Relaxed structures: SiP

A uniaxial stress strained SiP along [1-100]. Positive strain is tensile. The atoms and the rest of the lattice relaxed, so that the only stress is the imposed one.

SiP (R3m), relaxed in rev-vdW-DF2 (Quantum ESPRESSO):
{"group": "R3m", "cell": {"a": 3.529, "c": 22.756}, "sites": [["P", "3a", 0, 0, 0.2833], ["P", "3a", 0, 0, 0.4774], ["Si", "3a", 0, 0, 0.0991], ["Si", "3a", 0, 0, 0.9949]]}

SiP (R3m), +1% uniaxial strain along [1-100], relaxed in rev-vdW-DF2 (Quantum ESPRESSO):
{"group": "Cm", "cell": {"a": 6.174, "b": 3.523, "c": 7.838, "beta": 105.02}, "sites": [["P", "2a", 0.2842, 0, 0.8501], ["P", "2a", 0.4756, 0, 0.4321], ["Si", "2a", 0.099, 0, 0.2975], ["Si", "2a", 0.4959, 0.5, 0.9844]]}

SiP (R3m), +1% uniaxial strain along [1-100], relaxed in r2SCAN+D3(BJ) (VASP):
{"group": "Cm", "cell": {"a": 6.13, "b": 3.498, "c": 7.86, "beta": 104.88}, "sites": [["P", "2a", 0.286, 0, 0.856], ["P", "2a", 0.4738, 0, 0.4261], ["Si", "2a", 0.0985, 0, 0.2961], ["Si", "2a", 0.4964, 0.5, 0.9859]]}

SiP (R3m), +2% uniaxial strain along [1-100], relaxed in rev-vdW-DF2 (Quantum ESPRESSO):
{"group": "Cm", "cell": {"a": 6.235, "b": 3.517, "c": 7.808, "beta": 105.04}, "sites": [["P", "2a", 0.2847, 0, 0.8497], ["P", "2a", 0.4742, 0, 0.4325], ["Si", "2a", 0.099, 0, 0.2982], ["Si", "2a", 0.4967, 0.5, 0.9837]]}

SiP (R3m), +2% uniaxial strain along [1-100], relaxed in r2SCAN+D3(BJ) (VASP):
{"group": "Cm", "cell": {"a": 6.191, "b": 3.492, "c": 7.845, "beta": 104.92}, "sites": [["P", "2a", 0.2865, 0, 0.8561], ["P", "2a", 0.4724, 0, 0.426], ["Si", "2a", 0.0986, 0, 0.2964], ["Si", "2a", 0.4972, 0.5, 0.9856]]}

SiP (R3m), +3% uniaxial strain along [1-100], relaxed in rev-vdW-DF2 (Quantum ESPRESSO):
{"group": "Cm", "cell": {"a": 6.296, "b": 3.512, "c": 7.762, "beta": 105.16}, "sites": [["P", "2a", 0.2849, 0, 0.8487], ["P", "2a", 0.4733, 0, 0.4335], ["Si", "2a", 0.0992, 0, 0.2992], ["Si", "2a", 0.4973, 0.5, 0.9827]]}

SiP (R3m), +3% uniaxial strain along [1-100], relaxed in r2SCAN+D3(BJ) (VASP):
{"group": "Cm", "cell": {"a": 6.252, "b": 3.487, "c": 7.824, "beta": 104.99}, "sites": [["P", "2a", 0.2869, 0, 0.8561], ["P", "2a", 0.4713, 0, 0.4261], ["Si", "2a", 0.0987, 0, 0.2969], ["Si", "2a", 0.4978, 0.5, 0.9851]]}

SiP (R3m), +3% uniaxial strain along [1-100], other dimensions held, relaxed in rev-vdW-DF2 (Quantum ESPRESSO):
{"group": "Cm", "cell": {"a": 6.296, "b": 3.529, "c": 7.87, "beta": 105.47}, "sites": [["P", "2a", 0.2834, 0, 0.8521], ["P", "2a", 0.4752, 0, 0.43], ["Si", "2a", 0.0999, 0, 0.2975], ["Si", "2a", 0.4962, 0.5, 0.9845]]}

SiP (R3m), +3% uniaxial strain along [1-100], other dimensions held, relaxed in r2SCAN+D3(BJ) (VASP):
{"group": "Cm", "cell": {"a": 6.251, "b": 3.504, "c": 7.898, "beta": 105.3}, "sites": [["P", "2a", 0.2854, 0, 0.8584], ["P", "2a", 0.4732, 0, 0.4237], ["Si", "2a", 0.0994, 0, 0.2958], ["Si", "2a", 0.4968, 0.5, 0.9862]]}
